Relaxed structures: WSSe

Biaxial strain was applied to WSSe in the (0001) plane. Positive strain is tensile. Indices refer to the conventional cell of the ordered crystal (P-3m1). The atoms and the rest of the lattice relaxed, so that the only stress is the imposed one.

WSSe (P-3m1), -2% biaxial strain in the (0001) plane, relaxed in PBE+D3(BJ) (GPAW):
{"group": "P-3m1", "cell": {"a": 3.15, "c": 25.081}, "sites": [["S", "2d", "1/3", "2/3", 0.3076], ["S", "2d", "1/3", "2/3", 0.9422], ["Se", "2d", "1/3", "2/3", 0.4396], ["Se", "2d", "1/3", "2/3", 0.8102], ["W", "2d", "1/3", "2/3", 0.1202], ["W", "2d", "1/3", "2/3", 0.6299]]}

WSSe (P-3m1), -1% biaxial strain in the (0001) plane, relaxed in PBE+D3(BJ) (GPAW):
{"group": "P-3m1", "cell": {"a": 3.182, "c": 24.995}, "sites": [["S", "2d", "1/3", "2/3", 0.3079], ["S", "2d", "1/3", "2/3", 0.9419], ["Se", "2d", "1/3", "2/3", 0.4394], ["Se", "2d", "1/3", "2/3", 0.8105], ["W", "2d", "1/3", "2/3", 0.1202], ["W", "2d", "1/3", "2/3", 0.6299]]}

WSSe (P-3m1), +1% biaxial strain in the (0001) plane, relaxed in PBE+D3(BJ) (GPAW):
{"group": "P-3m1", "cell": {"a": 3.246, "c": 24.819}, "sites": [["S", "2d", "1/3", "2/3", 0.3085], ["S", "2d", "1/3", "2/3", 0.9414], ["Se", "2d", "1/3", "2/3", 0.4389], ["Se", "2d", "1/3", "2/3", 0.811], ["W", "2d", "1/3", "2/3", 0.1203], ["W", "2d", "1/3", "2/3", 0.6298]]}

WSSe (P-3m1), +2% biaxial strain in the (0001) plane, relaxed in PBE+D3(BJ) (GPAW):
{"group": "P-3m1", "cell": {"a": 3.278, "c": 24.736}, "sites": [["S", "2d", "1/3", "2/3", 0.3087], ["S", "2d", "1/3", "2/3", 0.9412], ["Se", "2d", "1/3", "2/3", 0.4387], ["Se", "2d", "1/3", "2/3", 0.8112], ["W", "2d", "1/3", "2/3", 0.1203], ["W", "2d", "1/3", "2/3", 0.6298]]}

WSSe (P-3m1), +2% biaxial strain in the (0001) plane, other dimensions held, relaxed in PBE+D3(BJ) (GPAW):
{"group": "P-3m1", "cell": {"a": 3.278, "c": 24.905}, "sites": [["S", "2d", "1/3", "2/3", 0.3091], ["S", "2d", "1/3", "2/3", 0.9408], ["Se", "2d", "1/3", "2/3", 0.4383], ["Se", "2d", "1/3", "2/3", 0.8116], ["W", "2d", "1/3", "2/3", 0.1203], ["W", "2d", "1/3", "2/3", 0.6298]]}
